Relaxed structures: PbVO3

In PbVO3, the spins of the V atoms were started parallel, alternating in sign from one plane of V to the next, or absent. The atoms, the lattice and the sizes of the moments relaxed in each state.

PbVO3 (P4mm), spins ferromagnetic, relaxed in PBEsol (Quantum ESPRESSO):
{"group": "P4mm", "cell": {"a": 3.751, "c": 4.721}, "sites": [["O", "1a", 0, 0, 0.357], ["O", "2c", 0, 0.5, 0.8821], ["Pb", "1b", 0.5, 0.5, 0.5642], ["V", "1a", 0, 0, 0.0045]]}

PbVO3 (P4mm), spins alternating (001) planes, relaxed in PBEsol (Quantum ESPRESSO):
{"group": "P4mm", "cell": {"a": 3.759, "c": 9.398}, "sites": [["O", "1a", 0, 0, 0.179], ["O", "1a", 0, 0, 0.6789], ["O", "2c", 0, 0.5, 0.4408], ["O", "2c", 0, 0.5, 0.9409], ["Pb", "1b", 0.5, 0.5, 0.282], ["Pb", "1b", 0.5, 0.5, 0.7821], ["V", "1a", 0, 0, 0.0023], ["V", "1a", 0, 0, 0.5022]]}

PbVO3 (started in P4mm), spins alternating (100) planes, relaxed in PBEsol (Quantum ESPRESSO):
{"group": "Pmm2", "cell": {"a": 3.758, "b": 3.769, "c": 4.684}, "sites": [["O", "1a", 0, 0, 0.6424], ["O", "1b", 0, 0.5, 0.12], ["O", "1c", 0.5, 0, 0.1154], ["Pb", "1d", 0.5, 0.5, 0.4358], ["V", "1a", 0, 0, 0.9963]]}

PbVO3 (P4mm), spins alternating (110) planes, relaxed in PBEsol (Quantum ESPRESSO):
{"group": "P4mm", "cell": {"a": 3.769, "c": 4.673}, "sites": [["O", "1a", 0, 0, 0.3575], ["O", "2c", 0, 0.5, 0.882], ["Pb", "1b", 0.5, 0.5, 0.5652], ["V", "1a", 0, 0, 0.0033]]}

PbVO3 (P4mm), no spin, relaxed in PBEsol (Quantum ESPRESSO):
{"group": "P4mm", "cell": {"a": 3.848, "c": 3.842}, "sites": [["O", "1a", 0, 0, 0.4379], ["O", "2c", 0, 0.5, 0.9367], ["Pb", "1b", 0.5, 0.5, 0.4418], ["V", "1a", 0, 0, 0.9369]]}
